Crystal record: Ta3WCo2 (Fmm2)

The starting structure is that of Ta3MoCo2 (Fmm2), with Mo replaced by W.

Method
Structure relaxed by r2SCAN in our DFT code. Relaxed separately: the hybrid HSE06 (our DFT code), PBEsol (our DFT code) and the machine-learned potential MACE-MPA-0.

Computing times, on virtual CPUs of a shared AMD EPYC server
Method | k-points | One run
r2SCAN (our DFT code) | 10×10×10 | 2.1 min on 1 CPU
PBEsol (our DFT code) | 10×10×10 | 72 s on 1 CPU
r2SCAN+rVV10 (our DFT code) | 10×10×10 | 73 s on 1 CPU
OFR2 (VASP) | 10×10×10 | not given
HSE06 (our DFT code) | 8×8×8 | 92 s on 6 CPUs
MACE-MPA-0 | n/a | under 1 s on 1 CPU
PBEsol+DMFT (w2dynamics) | 10×10×10 | not given
One run is the wall time to compute the 6-atom cell from scratch, at fixed geometry with those k-points, plus any analysis of its bands, orbitals and charges, which differs between methods. DMFT's k-points and times are for primitive cells, which can have fewer atoms, and one run covers its bands and all the iterations of its loop.

The properties listed below are for a state with no moment on Co. HSE06 tends to make a metal's bands too wide and its moments too large, so a GGA is often nearer to measurement. The density of states is a broadened average over interpolated bands, and can be 20% or more from the value at the Fermi level itself.

Structure
The crystal is orthorhombic, Fmm2 (No. 42), with a = 4.902 Å, b = 8.603 Å, c = 8.501 Å. Its sites are Co 8b (1/4, 1/4, 0.249); Ta 4a (0, 0, 0.841), 8c (0, 0.161, 0.500); W 4a (0, 0, 0.162).

Properties
Property | r2SCAN | HSE06 | PBEsol | MACE-MPA-0
Formation energy (eV/atom) | −0.123 | 0.024 | −0.213 | −0.205
Volume per atom (Å³) | 14.94 | 14.87 | 14.72 | 15.16
Bulk modulus (GPa) | n/a | 261 | 260 | 266
Density of states at E_F (states/eV per atom) | 0.82 | 0.60 | 0.87 | n/a
Shear modulus (GPa) | n/a | 102 | 99 | 83
Debye temperature from elasticity (K) | n/a | 345 | 340 | 314
Highest phonon at Γ (cm⁻¹) | 353 | 360 | 354 | 227

It has no band gap in r2SCAN, and the states at the Fermi level are mainly Ta d and Co d. It has none in HSE06 either. Dynamical mean-field theory (PBEsol+DMFT in w2dynamics; U = 7.3 eV and J = 0.88 eV on Co d) describes the paramagnet at 600 K. Such results depend on U and J. The paramagnet is a Fermi liquid. It has a mass enhancement of 1.1 and no large unscreened d moment.

Stability
At 0 K, r2SCAN finds no imaginary vibration at the zone centre.